TaVNb2As2P2 (Pmn21)

TaVNb2As2P2 was built from TaNbAsP (Imm2; itself made from NbP by substitution) by making a 2 + 2 superlattice of Ta and V (100) planes (on the ordered crystal's own axes).

Method
The geometry is from PBEsol (VASP, 500 eV cutoff) under symmetry constraints. Values from the machine-learned potential PET-OMAD-S follow a separate relaxation.

Computing times, on virtual CPUs of a shared server
Method | k-points | One run
PBEsol (VASP) | 10×5×3 | 4 min on 4 CPUs
PET-OMAD-S | n/a | under 1 s on 1 CPU
One run is the wall time to compute the 16-atom cell from scratch, at fixed geometry with those k-points, plus any analysis of its bands, orbitals and charges, which differs between methods.

The density of states is a broadened average over interpolated bands, and can be 20% or more from the value at the Fermi level itself. The formation energy's elemental references include orthorhombic P.

Structure
The crystal is orthorhombic (Pmn21). Its primitive cell in POSCAR format:
TaVNb2As2P2
1.0
0 3.3662 0
0 0 6.6174
11.2791 0 0
P As Nb V Ta
4 4 4 2 2
Direct
0 0.0044 0.9141
0 0.4956 0.9151
0.5 0.2456 0.4141
0.5 0.7544 0.4151
0.5 0.0132 0.6716
0.5 0.4867 0.6699
0 0.2368 0.1716
0 0.7633 0.1699
0 0.001 0.4964
0 0.4991 0.4944
0.5 0.249 0.9964
0.5 0.7509 0.9944
0.5 0.9997 0.2555
0 0.2503 0.7555
0.5 0.5006 0.2524
0 0.7494 0.7524

Properties
Formation energy (eV/atom): PBEsol gives −0.833, PET-OMAD-S gives −0.844
Volume per atom (Å³): PBEsol gives 15.70, PET-OMAD-S gives 15.73
Bulk modulus (GPa): PET-OMAD-S gives 171
Density of states within 0.4 eV of E_F (states/eV per atom): PBEsol gives 0.31

It has no band gap in PBEsol, and the states at the Fermi level are mainly Nb d and V d.

Stability
At 0 K, PET-OMAD-S finds no imaginary vibration in a supercell of 32 atoms.